Computed properties of TaRuAgO6 (P312)

The starting structure is a calculated one from the Alexandria database (agm005076187).

How was it computed?
VASP relaxed the cell in r2SCAN, with PBE PAW potentials (O, Ru_pv, Ag, Ta_pv), a 520 eV cutoff, Gaussian smearing of 0.1 eV. A copy was also relaxed with PBEsol (VASP) and the machine-learned potential MACE-MPA-0.

Computing times, on virtual CPUs of a shared Intel Xeon server
Method | k-points | One run
r2SCAN (VASP) | 7×7×7 | not given
r2SCAN (GPAW) | 7×7×7 | 5.3 min on 8 CPUs
PBEsol (VASP) | 7×7×7 | not given
rMS-RPBEl (VASP) | 7×7×7 | not given
HSE06 (VASP) | 4×4×4 | not given
MACE-MPA-0 | n/a | under 1 s on 1 CPU
PBEsol+DMFT (w2dynamics) | 10×10×10 | not given
One run is the wall time to compute the 9-atom cell from scratch, at fixed geometry with those k-points, plus any analysis of its bands, orbitals and charges, which differs between methods. DMFT's k-points and times are for primitive cells, which can have fewer atoms, and one run covers its bands and all the iterations of its loop.

r2SCAN tends to overstate a metal's moments. The density of states is a broadened average over interpolated bands, and can be 20% or more from the value at the Fermi level itself. The spins were started parallel, and another order may lie lower.

Where are the atoms?
Trigonal, P312 (No. 149), with a = 5.189 Å, c = 4.726 Å
O 6l (0.0065, 0.3709, 0.273)
Ru 1d (1/3, 2/3, 1/2)
Ag 1a (0, 0, 0)
Ta 1f (2/3, 1/3, 1/2)

What does the calculation predict?
Formation energy (eV/atom): r2SCAN gives −1.614, PBEsol gives −1.482
Spin moment per atom (μB): r2SCAN gives 0.22, PBEsol gives 0.19
Volume per atom (Å³): r2SCAN gives 12.24, PBEsol gives 11.97, MACE-MPA-0 gives 12.95
Bulk modulus (GPa): MACE-MPA-0 gives 68
Density of states at E_F (states/eV per atom): r2SCAN gives 0.25, PBEsol gives 0.46

It has no band gap in r2SCAN, and the states at the Fermi level are mainly O p, Ag d and Ru d. Dynamical mean-field theory (PBEsol+DMFT in w2dynamics; U = 4.8 eV and J = 0.62 eV on Ru d; a static U of 8 eV on O p) describes the paramagnet at 600 K. Such results depend on U and J, and some true Mott insulators stay metals. The paramagnet is a bad metal, in which d electrons of Ru scatter too strongly to form quasiparticles, so it has no mass enhancement. It has unscreened d moments of up to 1.5 μB.

What is known of its stability?
At 0 K, MACE-MPA-0 finds no imaginary vibration in a supercell of 72 atoms.